Relaxed structures: SiGe

One point defect at a time was put into strained SiGe: Si vacancy (next to 4 Si); Ge vacancy (next to 2 Ge and 2 Si); Si-on-Ge antisite (next to 2 Ge and 2 Si). The perfect cell has 30 atoms. Its lattice was held, and the atoms relaxed.

A neutral Si vacancy (next to 4 Si) in SiGe (I-4m2), under -0.8% of biaxial strain in the (001) plane, 30-atom cell, relaxed in PBEsol (GPAW):
{"group": "I-4", "cell": {"a": 8.701, "c": 16.79}, "sites": [["Ge", "2d", 0, 0.5, 0.75], ["Ge", "4e", 0, 0, 0.3356], ["Ge", "8g", 0.0882, 0.7072, 0.8427], ["Ge", "8g", 0.0982, 0.7106, 0.1586], ["Ge", "8g", 0.1058, 0.2014, 0.2498], ["Si", "4f", 0, 0.5, 0.08], ["Si", "8g", 0.085, 0.1647, 0.9406], ["Si", "8g", 0.0965, 0.2032, 0.5806], ["Si", "8g", 0.1088, 0.6986, 0.5005]]}

A neutral Ge vacancy (next to 2 Ge and 2 Si) in SiGe (I-4m2), under -0.8% of biaxial strain in the (001) plane, 30-atom cell, relaxed in PBEsol (GPAW):
29
Lattice="-3.8914 7.7828 0 -7.7828 -3.8914 0 1.9457 5.8371 8.395" pbc="T T T"
Si -7.771 -3.825 0.03
Si -3.903 -0.066 0.03
Si -7.733 -0.016 0.025
Si -7.832 3.908 0.025
Si -3.891 3.891 0.021
Si -5.822 -0.499 1.393
Si -1.946 0 1.37
Si -5.863 3.783 1.357
Si -1.92 4 1.357
Si -9.744 4.39 1.393
Ge -5.782 1.693 2.699
Ge -2.001 6.09 2.699
Ge -1.728 1.998 2.777
Ge -6.055 5.784 2.777
Ge -8.289 5.826 4.097
Ge -3.386 9.74 4.097
Ge -7.783 1.946 4.163
Ge -3.789 1.906 4.205
Ge -3.994 5.877 4.205
Ge -7.847 3.916 5.617
Ge -3.891 3.891 5.648
Ge 0.064 3.867 5.617
Ge -7.786 7.707 5.649
Ge -3.888 7.859 5.649
Si -5.892 3.922 7.014
Si -1.891 3.861 7.014
Si -1.973 7.736 7.097
Si -5.837 7.783 7.075
Si -1.918 11.72 7.097

A neutral Si-on-Ge antisite (next to 2 Ge and 2 Si) in SiGe (I-4m2), under -0.8% of biaxial strain in the (001) plane, 30-atom cell, relaxed in PBEsol (GPAW):
30
Lattice="-3.8914 7.7828 0 -7.7828 -3.8914 0 1.9457 5.8371 8.395" pbc="T T T"
Si -7.781 -3.883 0.004
Si -7.777 -0.002 0.005
Si -3.893 -0.008 0.004
Si -7.789 3.893 0.005
Si -1.946 0 1.344
Si -5.837 3.884 1.341
Si -1.946 3.899 1.341
Si -5.835 -0.034 1.363
Si -9.731 3.925 1.363
Ge -5.832 1.934 2.742
Ge -1.936 1.951 2.742
Si -9.728 5.837 2.74
Ge -5.847 5.832 2.742
Ge -1.951 5.849 2.742
Ge -7.783 1.946 4.196
Ge -3.884 1.945 4.2
Ge -7.816 5.835 4.176
Ge -3.899 5.838 4.2
Ge -3.858 9.73 4.176
Ge -7.791 3.894 5.648
Ge 0.008 3.889 5.648
Ge -7.784 7.775 5.649
Ge -3.89 7.79 5.649
Ge -3.891 3.891 5.656
Si -5.843 3.896 7.049
Si -1.94 3.887 7.049
Si -5.837 7.783 7.053
Si -1.95 7.778 7.056
Si -1.942 11.679 7.056
Si -1.946 9.728 8.394
